Crystal record: CdMg3SeS3 (Pmm2)

This crystal was modelled from CdZn3SeTe3 (Pmm2; itself made from ZnTe by substitution) by replacing Zn by Mg, then replacing Te by S.

How was it computed?
VASP relaxed the cell in PBEsol, with PBE PAW potentials (Mg, S, Se, Cd), a 450 eV cutoff, Gaussian smearing of 0.02 eV. That geometry also served for the hybrid HSE06@PBE (GPAW). A copy was also relaxed with the machine-learned potential PET-MAD-S 1.6.

Computing times, on virtual CPUs of a shared server
Method | k-points | One run
PBEsol (VASP) | 6×3×4 | not given
GLLB-SC (GPAW) | 6×3×4 | 1.9 min on 2 CPUs
HSE06@PBE (GPAW) | 3×2×2 | 93 s on 2 CPUs
PET-MAD-S 1.6 | n/a | under 1 s on 1 CPU
One run is the wall time to compute the 8-atom cell from scratch, at fixed geometry with those k-points, plus any analysis of its bands, orbitals and charges, which differs between methods.

The formation energy's elemental references include the S8 molecule.

Where are the atoms?
The crystal is orthorhombic (Pmm2). Its primitive cell in POSCAR format:
CdMg3SeS3
1.0
4.0794 0 0
0 8.1644 0
0 0 5.7344
Mg Se Cd S
3 1 1 3
Direct
0 0 0.5075
0.5 0.2374 0.0068
0.5 0.7626 0.0068
0.5 0.5 0.7647
0 0.5 0.479
0.5 0 0.7464
0 0.2372 0.2444
0 0.7628 0.2444

What does the calculation predict?
Property | Method and value
Band gap (eV) | PBEsol gives 1.97, HSE06@PBE gives 2.99
Formation energy (eV/atom) | PBEsol gives −1.176, PET-MAD-S 1.6 gives −1.426
Volume per atom (Å³) | PBEsol gives 23.87, PET-MAD-S 1.6 gives 24.12
Mean static permittivity | PBEsol gives 7.5
Bulk modulus (GPa) | PBEsol gives 56, PET-MAD-S 1.6 gives 56

In PBEsol the gap is nearly direct; the valence edge is mainly Se p; the conduction edge is mainly S s and Cd s. GLLB-SC in the program GPAW disagrees on the band gap, giving 3.91 eV.

What is known of its stability?
At 0 K, PBEsol finds no imaginary vibration at the zone centre.